Tetragonal SrCaIr2Si2 from first principles

The starting structure is a calculated one from the Open Quantum Materials Database.

Method
Our DFT code relaxed the cell in PBEsol, with our DFT code's soft PAW datasets, plane waves to 420 eV, Gaussian smearing of 0.1 eV. A copy was also relaxed with the hybrid HSE06 (our DFT code).

Computing times, on virtual CPUs of a shared AMD EPYC server
Method | k-points | One run
PBEsol (our DFT code) | 10×10×6 | 45 s on 1 CPU
r2SCAN (our DFT code) | 10×10×6 | 80 s on 1 CPU
MS-PBEl (VASP) | 10×10×6 | not given
HSE06 (our DFT code) | 8×8×5 | 58 s on 4 CPUs
HSE12s+SOC (our DFT code) | 8×8×5 | 2.9 min on 16 CPUs
One run is the wall time to compute the 6-atom cell from scratch, at fixed geometry with those k-points, plus any analysis of its bands, orbitals and charges, which differs between methods.

The plasma energy is the unscreened one, from the bands' slopes on the Fermi surface, which was sampled on a fine grid of its own, and not on the k-mesh. It is not the plasmon's energy, which is shifted by transitions between bands. Among metals that have been measured, Drude fits to optical data mostly come within 10% of such values for simple and noble metals. They are up to about 40% lower for transition metals and their compounds, and lower still for strongly correlated ones. The mean over directions is a root mean square. Spin-orbit coupling can matter with Ir: in tests on metals with 5d elements, it lowered the plasma energy by 5% typically and 17% at most. The resistivity is only the part that phonons cause in a perfect, ordered crystal, by the Boltzmann equation with harmonic phonons and no thermal expansion. In tests, half of 74 compounds measured 1.1 to 2 times r2SCAN's value, or 1.2 to 2.1 times PBEsol's, in part from their defects. A quarter measured more, carbides often several times as much, and a few about a third less than was computed. Spin-orbit coupling is left out, and can matter with Ir: in tests with Ta, W, Re, Ir and Pt, leaving it out put the resistivity 4 to 36% low. The mean over directions is the inverse of the mean conductivity, and is near a polycrystal's value. HSE06 tends to make a metal's bands too wide and its moments too large, so a GGA is often nearer to measurement.

Structure
data_SrCaIr2Si2
_symmetry_space_group_name_H-M 'P4mm'
_symmetry_Int_Tables_number 99
_cell_length_a 4.081
_cell_length_b 4.081
_cell_length_c 7.55
_cell_angle_alpha 90
_cell_angle_beta 90
_cell_angle_gamma 90
loop_
_atom_site_label
_atom_site_fract_x
_atom_site_fract_y
_atom_site_fract_z
Si1 0 0 0.4866
Si2 0.5 0.5 0.8247
Ca1 0.5 0.5 0.3505
Sr1 0 0 0.9993
Ir1 0 0.5 0.6569

Stability
At 0 K, PBEsol finds no imaginary vibration in a supercell of 108 atoms, though r2SCAN in our DFT code finds an imaginary vibration in a supercell of 108 atoms, which may only come from too few k-points.

Properties
Method | Formation energy (eV/atom) | Volume per atom (Å³) | Resistivity from phonons at 300 K (mean over directions), in μΩ cm | Drude plasma energy (mean over directions), in eV
PBEsol | −0.782 | 20.96 | 33.3 | 3.69
HSE06 | −0.855 | 22.06 | n/a | n/a

It has no band gap in PBEsol. It has none in HSE06 or HSE12s+SOC either.